Cubic Ca3AsI3 from first principles

This crystal was built from Ca3AsCl3 (Pm-3m) by replacing Cl by I.

PBEsol: plane-wave DFT (VASP), gave the structure
G0W0@PBE: many-body GW (VASP), at the PBEsol geometry
PET-MAD-S 1.6: machine-learned potential, relaxed for itself

Computing times, on virtual CPUs of a shared Intel Xeon server
Method | k-points | One run
PBEsol (VASP) | 5×5×5 | not given
r2SCAN (GPAW) | 5×5×5 | 5.8 min on 2 CPUs
PBE0@PBE (GPAW) | 3×3×3 | 73 s on 2 CPUs
G0W0@PBE (VASP) | 2×2×2 | not given
PET-MAD-S 1.6 | n/a | under 1 s on 1 CPU
One run is the wall time to compute the 7-atom cell from scratch, at fixed geometry with those k-points, plus any analysis of its bands, orbitals and charges, which differs between methods.

The G0W0@PBE gap is rough, as its k-mesh is coarse. Spin-orbit coupling is left out of the properties listed below, though the crystal holds I. The formation energy's elemental references include the I2 molecule.

data_Ca3AsI3
_symmetry_space_group_name_H-M 'Pm-3m'
_symmetry_Int_Tables_number 221
_cell_length_a 6.147
_cell_length_b 6.147
_cell_length_c 6.147
_cell_angle_alpha 90
_cell_angle_beta 90
_cell_angle_gamma 90
loop_
_atom_site_label
_atom_site_fract_x
_atom_site_fract_y
_atom_site_fract_z
I1 0 0.5 0.5
Ca1 0 0 0.5
As1 0 0 0

Ca has 2 As at 3.07 and 4 I at 3.07 Å.

Property | Method and value
Band gap (eV) | PBEsol gives 1.18, G0W0@PBE gives 2.45
Formation energy (eV/atom) | PBEsol gives −1.585, PET-MAD-S 1.6 gives −1.776
Volume per atom (Å³) | PBEsol gives 33.18, PET-MAD-S 1.6 gives 34.46
Bulk modulus (GPa) | PBEsol gives 33, PET-MAD-S 1.6 gives 31
Harmonic-mean electron mass (m_e) | PBEsol gives 0.331
Harmonic-mean hole mass (m_e) | PBEsol gives 0.31

In PBEsol the gap is direct; the valence edge is mainly As p; the conduction edge is mainly Ca d.

At 0 K, PBEsol finds a vibration that is very soft or unstable, though local-orbital LDA in the program CP2K finds no imaginary vibration at the zone centre.